Relaxed structures: FeNiSi2

A uniaxial stress strained FeNiSi2 along [100]. Positive strain is tensile. The atoms and the rest of the lattice relaxed, so that the only stress is the imposed one.

FeNiSi2 (P21), +1% uniaxial strain along [100], relaxed in PBE (VASP):
{"group": "P2_1", "cell": {"a": 4.45, "b": 4.461, "c": 4.499, "beta": 90.67}, "sites": [["Fe", "2a", 0.3836, 0.3525, 0.6486], ["Ni", "2a", 0.1006, 0.1428, 0.1413], ["Si", "2a", 0.1021, 0.6605, 0.3486], ["Si", "2a", 0.4154, 0.8442, 0.8417]]}

FeNiSi2 (P21), +2% uniaxial strain along [100], relaxed in PBE (VASP):
{"group": "P2_1", "cell": {"a": 4.44, "b": 4.447, "c": 4.543, "beta": 90.75}, "sites": [["Fe", "2a", 0.3836, 0.3526, 0.6487], ["Ni", "2a", 0.1011, 0.1427, 0.1408], ["Si", "2a", 0.1021, 0.6603, 0.3486], ["Si", "2a", 0.4149, 0.8445, 0.8411]]}

FeNiSi2 (P21), +3% uniaxial strain along [100], relaxed in PBE (VASP):
{"group": "P2_1", "cell": {"a": 4.43, "b": 4.434, "c": 4.588, "beta": 90.81}, "sites": [["Fe", "2a", 0.3836, 0.3527, 0.6488], ["Ni", "2a", 0.1016, 0.1425, 0.1403], ["Si", "2a", 0.1021, 0.66, 0.3486], ["Si", "2a", 0.4142, 0.8448, 0.8404]]}

FeNiSi2 (P21), +3% uniaxial strain along [100], other dimensions held, relaxed in PBE (VASP):
{"group": "P2_1", "cell": {"a": 4.461, "b": 4.475, "c": 4.588, "beta": 90.61}, "sites": [["Fe", "2a", 0.3827, 0.3534, 0.6481], ["Ni", "2a", 0.1023, 0.1418, 0.1396], ["Si", "2a", 0.1021, 0.6607, 0.3485], ["Si", "2a", 0.4148, 0.8442, 0.8402]]}
